Relaxed structures: Ba3Ti2MoO9

One point defect at a time was put into Ba3Ti2MoO9: O vacancy (next to 2 Ti); Ti vacancy. The perfect cell has 30 atoms. Its lattice was held, and the atoms relaxed.

Ba3Ti2MoO9 (P-3m1), relaxed in r2SCAN:
{"group": "P-3m1", "cell": {"a": 5.67, "c": 6.949}, "sites": [["Ba", "1a", 0, 0, 0], ["Ba", "2d", "1/3", "2/3", 0.3304], ["Mo", "1b", 0, 0, 0.5], ["O", "3e", 0, 0.5, 0], ["O", "6i", 0.1662, 0.3323, 0.6657], ["Ti", "2d", "1/3", "2/3", 0.8368]]}

Ba3Ti2MoO9 (P-3m1), relaxed in PBEsol:
{"group": "P-3m1", "cell": {"a": 5.633, "c": 6.904}, "sites": [["Ba", "1a", 0, 0, 0], ["Ba", "2d", "1/3", "2/3", 0.33], ["Mo", "1b", 0, 0, 0.5], ["O", "3e", 0, 0.5, 0], ["O", "6i", 0.1662, 0.3324, 0.6656], ["Ti", "2d", "1/3", "2/3", 0.8367]]}

A neutral O vacancy (next to 2 Ti) in Ba3Ti2MoO9 (P-3m1), 30-atom cell, relaxed in r2SCAN:
{"group": "C2/m", "cell": {"a": 9.821, "b": 5.67, "c": 13.899, "beta": 90.0}, "sites": [["Ba", "2a", 0, 0, 0], ["Ba", "2c", 0, 0, 0.5], ["Ba", "4i", 0.1654, 0.5, 0.8301], ["Ba", "4i", 0.1682, 0.5, 0.3385], ["Mo", "4i", 0.0044, 0, 0.2508], ["O", "2d", 0, 0.5, 0.5], ["O", "4e", 0.25, 0.25, 0], ["O", "4f", 0.25, 0.25, 0.5], ["O", "4i", 0.1654, 0, 0.8314], ["O", "4i", 0.172, 0, 0.3322], ["O", "8j", 0.0796, 0.2502, 0.667], ["O", "8j", 0.0848, 0.2538, 0.1635], ["Ti", "4i", 0.1653, 0.5, 0.5825], ["Ti", "4i", 0.1825, 0.5, 0.0911]]}

A neutral O vacancy (next to 2 Ti) in Ba3Ti2MoO9 (P-3m1), 30-atom cell, relaxed in PBEsol:
{"group": "C2/m", "cell": {"a": 9.757, "b": 5.633, "c": 13.808, "beta": 90.0}, "sites": [["Ba", "2a", 0, 0, 0], ["Ba", "2c", 0, 0, 0.5], ["Ba", "4i", 0.1662, 0.5, 0.8301], ["Ba", "4i", 0.1679, 0.5, 0.3386], ["Mo", "4i", 0.0039, 0, 0.2504], ["O", "2d", 0, 0.5, 0.5], ["O", "4e", 0.25, 0.25, 0], ["O", "4f", 0.25, 0.25, 0.5], ["O", "4i", 0.1657, 0, 0.8312], ["O", "4i", 0.1712, 0, 0.3319], ["O", "8j", 0.0799, 0.2501, 0.6671], ["O", "8j", 0.0841, 0.2533, 0.1636], ["Ti", "4i", 0.1654, 0.5, 0.5825], ["Ti", "4i", 0.1815, 0.5, 0.0905]]}

A neutral Ti vacancy in Ba3Ti2MoO9 (P-3m1), 30-atom cell, relaxed in r2SCAN:
29
Lattice="5.67 0 0 -2.835 4.9104 0 0 0 13.8989" pbc="T T T"
Ti 2.835 1.637 1.185
O 1.428 0.825 2.188
O 4.242 0.825 2.188
O 2.835 3.261 2.188
Ba 0 3.274 2.321
Mo 0 0 3.507
O 0 1.543 4.391
O -1.499 4.139 4.391
O 1.499 4.139 4.391
Ba 2.835 1.637 4.855
Ba 0 0 6.897
O 2.835 0.092 7.117
O 1.497 2.409 7.117
O 4.173 2.409 7.117
Ti 2.835 1.637 8.008
Ba 0 3.274 9.055
O 1.358 0.784 9.445
O 4.312 0.784 9.445
O 2.835 3.342 9.445
Mo 0 0 10.444
O 0 1.606 11.62
Ba 2.835 1.637 11.628
O -1.444 4.108 11.62
O 1.444 4.108 11.62
Ti 0 3.274 12.832
Ba 0 0 13.886
O -1.402 2.464 13.854
O 1.402 2.464 13.854
O 0 4.893 13.854

A neutral Ti vacancy in Ba3Ti2MoO9 (P-3m1), 30-atom cell, relaxed in PBEsol:
29
Lattice="5.633 0 0 -2.8165 4.8783 0 0 0 13.8076" pbc="T T T"
Ti 2.816 1.626 1.172
O 1.413 0.816 2.177
O 4.22 0.816 2.177
O 2.816 3.247 2.177
Ba 0 3.252 2.317
Mo 0 0 3.488
O 0 1.547 4.376
O -1.476 4.105 4.376
O 1.476 4.105 4.376
Ba 2.816 1.626 4.823
Ba 0 0 6.844
O 2.816 0.082 7.06
O 1.479 2.398 7.06
O 4.154 2.398 7.06
Ti 2.816 1.626 7.955
Ba 0 3.252 8.98
O 1.36 0.785 9.376
O 4.273 0.785 9.376
O 2.816 3.308 9.376
Mo 0 0 10.373
O 0 1.598 11.546
Ba 2.816 1.626 11.549
O -1.433 4.08 11.546
O 1.433 4.08 11.546
Ti 0 3.252 12.743
Ba 0 0 13.8
O -1.398 2.445 13.766
O 1.398 2.445 13.766
O 0 4.866 13.766
